Computed properties of LaYLuAlO6 (R3)

LaYLuAlO6 was derived from LaY2AlO6 (R3; itself made from Y2O3 by substitution) by making a 1 + 1 superlattice of Y and Lu (0001) planes (on the ordered crystal's own axes).

r2SCAN: meta-GGA DFT (VASP), gave the structure
HSE06@PBE: hybrid DFT (GPAW), at the r2SCAN geometry
PBEsol: plane-wave DFT (VASP), relaxed for itself
SevenNet-0: machine-learned potential, relaxed for itself

Computing times, on virtual CPUs of a shared server
Method | k-points | One run
r2SCAN (VASP) | 6×6×6 | not given
r2SCAN (GPAW) | 6×6×6 | 11 min on 8 CPUs
PBEsol (VASP) | 6×6×6 | not given
mBJ (VASP) | 6×6×6 | not given
HSE06@PBE (GPAW) | 4×4×4 | 9 min on 8 CPUs
SevenNet-0 | n/a | under 1 s on 1 CPU
One run is the wall time to compute the 10-atom cell from scratch, at fixed geometry with those k-points, plus any analysis of its bands, orbitals and charges, which differs between methods.

In r2SCAN, the valence edge lies off the points of symmetry and was only roughly located, which at times puts the hole mass 10% or more off.

Property | Method and value
Band gap (eV) | r2SCAN gives 4.58, HSE06@PBE gives 5.93, PBEsol gives 3.97
Formation energy (eV/atom) | r2SCAN gives −3.575, PBEsol gives −3.346, SevenNet-0 gives −3.326
Volume per atom (Å³) | r2SCAN gives 13.34, PBEsol gives 13.17, SevenNet-0 gives 13.59
Bulk modulus (GPa) | SevenNet-0 gives 145
Harmonic-mean electron mass (m_e) | r2SCAN gives 0.633, PBEsol gives 0.538
Harmonic-mean hole mass (m_e) | r2SCAN gives 2.59, PBEsol gives 2.68

In r2SCAN the gap is indirect; the valence edge is mainly O p.

At 0 K, SevenNet-0 finds no imaginary vibration in a supercell of 80 atoms.

data_LaYLuAlO6
_symmetry_space_group_name_H-M 'R3'
_symmetry_Int_Tables_number 146
_cell_length_a 5.584
_cell_length_b 5.584
_cell_length_c 14.825
_cell_angle_alpha 90
_cell_angle_beta 90
_cell_angle_gamma 120
loop_
_atom_site_label
_atom_site_fract_x
_atom_site_fract_y
_atom_site_fract_z
O1 0.0127 0.6376 0.0758
O2 0.0261 0.2823 0.2559
Al1 0 0 0.3458
Lu1 0 0 0.6507
Y1 0 0 0.1347
La1 0 0 0.8735

La has 6 O at 2.28 to 2.67 Å; Y has 6 O at 2.24 to 2.35 Å; Lu has 6 O at 2.17 to 2.28 Å.